Relaxed structures: MgGeO3

In MgGeO3, a fraction x of the Ge atoms was replaced by Si. Every composition used one cell of 10 atoms with 2 of these sites, and the atoms and the lattice relaxed.

Mg2SiGeO6 (R3), relaxed in PBEsol (VASP):
{"group": "R3", "cell": {"a": 4.86, "c": 13.636}, "sites": [["Ge", "3a", 0, 0, 0.1543], ["Mg", "3a", 0, 0, 0.3581], ["Mg", "3a", 0, 0, 0.639], ["O", "9b", 0.018, 0.7146, 0.7583], ["O", "9b", 0.0431, 0.3341, 0.9099], ["Si", "3a", 0, 0, 0.8437]]}
